Relaxed structures: IrNi

In IrNi, every Ni atom was replaced by Cu, Pd or Pt. Each began in the structure of IrNi, and the atoms and the lattice relaxed within its symmetry.

IrNi (I41/amd), relaxed in PBEsol (our DFT code):
{"group": "I4_1/amd", "origin": 2, "cell": {"a": 3.624, "c": 7.457}, "sites": [["Ir", "4a", 0, 0.25, 0.875], ["Ni", "4b", 0, 0.25, 0.375]]}

IrNi (I41/amd), relaxed in LDA (VASP):
{"group": "I4_1/amd", "origin": 2, "cell": {"a": 3.603, "c": 7.433}, "sites": [["Ir", "4a", 0, 0.25, 0.875], ["Ni", "4b", 0, 0.25, 0.375]]}

IrNi (I41/amd), relaxed in r2SCAN-L (VASP):
{"group": "I4_1/amd", "origin": 2, "cell": {"a": 3.66, "c": 7.554}, "sites": [["Ir", "4a", 0, 0.25, 0.875], ["Ni", "4b", 0, 0.25, 0.375]]}

IrNi (I41/amd), relaxed in HSE06 (our DFT code):
{"group": "I4_1/amd", "origin": 2, "cell": {"a": 3.61, "c": 7.506}, "sites": [["Ir", "4a", 0, 0.25, 0.875], ["Ni", "4b", 0, 0.25, 0.375]]}

IrNi (I41/amd), relaxed in HISS (our DFT code):
{"group": "I4_1/amd", "origin": 2, "cell": {"a": 3.59, "c": 7.501}, "sites": [["Ir", "4a", 0, 0.25, 0.875], ["Ni", "4b", 0, 0.25, 0.375]]}

IrCu (I41/amd), relaxed in PBEsol (our DFT code):
{"group": "I4_1/amd", "origin": 2, "cell": {"a": 3.726, "c": 7.388}, "sites": [["Cu", "4b", 0, 0.25, 0.375], ["Ir", "4a", 0, 0.25, 0.875]]}

IrCu (I41/amd), relaxed in LDA (VASP):
{"group": "I4_1/amd", "origin": 2, "cell": {"a": 3.705, "c": 7.365}, "sites": [["Cu", "4b", 0, 0.25, 0.375], ["Ir", "4a", 0, 0.25, 0.875]]}

IrCu (I41/amd), relaxed in r2SCAN-L (VASP):
{"group": "I4_1/amd", "origin": 2, "cell": {"a": 3.772, "c": 7.481}, "sites": [["Cu", "4b", 0, 0.25, 0.375], ["Ir", "4a", 0, 0.25, 0.875]]}

IrCu (I41/amd), relaxed in HSE06 (our DFT code):
{"group": "I4_1/amd", "origin": 2, "cell": {"a": 3.764, "c": 7.34}, "sites": [["Cu", "4b", 0, 0.25, 0.375], ["Ir", "4a", 0, 0.25, 0.875]]}

IrCu (I41/amd), relaxed in HISS (our DFT code):
{"group": "I4_1/amd", "origin": 2, "cell": {"a": 3.756, "c": 7.31}, "sites": [["Cu", "4b", 0, 0.25, 0.375], ["Ir", "4a", 0, 0.25, 0.875]]}

IrPd (I41/amd), relaxed in PBEsol (our DFT code):
{"group": "I4_1/amd", "origin": 2, "cell": {"a": 3.844, "c": 7.673}, "sites": [["Ir", "4a", 0, 0.25, 0.875], ["Pd", "4b", 0, 0.25, 0.375]]}

IrPd (I41/amd), relaxed in LDA (VASP):
{"group": "I4_1/amd", "origin": 2, "cell": {"a": 3.825, "c": 7.644}, "sites": [["Ir", "4a", 0, 0.25, 0.875], ["Pd", "4b", 0, 0.25, 0.375]]}

IrPd (I41/amd), relaxed in r2SCAN-L (VASP):
{"group": "I4_1/amd", "origin": 2, "cell": {"a": 3.898, "c": 7.768}, "sites": [["Ir", "4a", 0, 0.25, 0.875], ["Pd", "4b", 0, 0.25, 0.375]]}

IrPd (I41/amd), relaxed in HSE06 (our DFT code):
{"group": "I4_1/amd", "origin": 2, "cell": {"a": 3.842, "c": 7.702}, "sites": [["Ir", "4a", 0, 0.25, 0.875], ["Pd", "4b", 0, 0.25, 0.375]]}

IrPd (I41/amd), relaxed in HISS (our DFT code):
{"group": "I4_1/amd", "origin": 2, "cell": {"a": 3.825, "c": 7.698}, "sites": [["Ir", "4a", 0, 0.25, 0.875], ["Pd", "4b", 0, 0.25, 0.375]]}

IrPt (I41/amd), relaxed in r2SCAN (our DFT code):
{"group": "I4_1/amd", "origin": 2, "cell": {"a": 3.887, "c": 7.79}, "sites": [["Ir", "4a", 0, 0.25, 0.875], ["Pt", "4b", 0, 0.25, 0.375]]}

IrPt (I41/amd), relaxed in LDA (VASP):
{"group": "I4_1/amd", "origin": 2, "cell": {"a": 3.858, "c": 7.733}, "sites": [["Ir", "4a", 0, 0.25, 0.875], ["Pt", "4b", 0, 0.25, 0.375]]}

IrPt (I41/amd), relaxed in r2SCAN-L (VASP):
{"group": "I4_1/amd", "origin": 2, "cell": {"a": 3.919, "c": 7.854}, "sites": [["Ir", "4a", 0, 0.25, 0.875], ["Pt", "4b", 0, 0.25, 0.375]]}

IrPt (I41/amd), relaxed in HSE06 (our DFT code):
{"group": "I4_1/amd", "origin": 2, "cell": {"a": 3.864, "c": 7.772}, "sites": [["Ir", "4a", 0, 0.25, 0.875], ["Pt", "4b", 0, 0.25, 0.375]]}

IrPt (I41/amd), relaxed in HISS (our DFT code):
{"group": "I4_1/amd", "origin": 2, "cell": {"a": 3.849, "c": 7.748}, "sites": [["Ir", "4a", 0, 0.25, 0.875], ["Pt", "4b", 0, 0.25, 0.375]]}

IrPd (I41/amd), held on the lattice of IrNi, relaxed in r2SCAN (our DFT code):
{"group": "I4_1/amd", "origin": 2, "cell": {"a": 3.633, "c": 7.496}, "sites": [["Ir", "4a", 0, 0.25, 0.875], ["Pd", "4b", 0, 0.25, 0.375]]}

IrPd (I41/amd), held on the lattice of IrNi, relaxed in PBEsol (our DFT code):
{"group": "I4_1/amd", "origin": 2, "cell": {"a": 3.624, "c": 7.457}, "sites": [["Ir", "4a", 0, 0.25, 0.875], ["Pd", "4b", 0, 0.25, 0.375]]}

IrPd (I41/amd), held on the lattice of IrNi, relaxed in LDA (VASP):
{"group": "I4_1/amd", "origin": 2, "cell": {"a": 3.603, "c": 7.433}, "sites": [["Ir", "4a", 0, 0.25, 0.875], ["Pd", "4b", 0, 0.25, 0.375]]}

IrPd (I41/amd), held on the lattice of IrNi, relaxed in r2SCAN-L (VASP):
{"group": "I4_1/amd", "origin": 2, "cell": {"a": 3.66, "c": 7.554}, "sites": [["Ir", "4a", 0, 0.25, 0.875], ["Pd", "4b", 0, 0.25, 0.375]]}

IrPd (I41/amd), held on the lattice of IrNi, relaxed in HSE06 (our DFT code):
{"group": "I4_1/amd", "origin": 2, "cell": {"a": 3.61, "c": 7.506}, "sites": [["Ir", "4a", 0, 0.25, 0.875], ["Pd", "4b", 0, 0.25, 0.375]]}

IrPd (I41/amd), held on the lattice of IrNi, relaxed in HISS (our DFT code):
{"group": "I4_1/amd", "origin": 2, "cell": {"a": 3.59, "c": 7.501}, "sites": [["Ir", "4a", 0, 0.25, 0.875], ["Pd", "4b", 0, 0.25, 0.375]]}
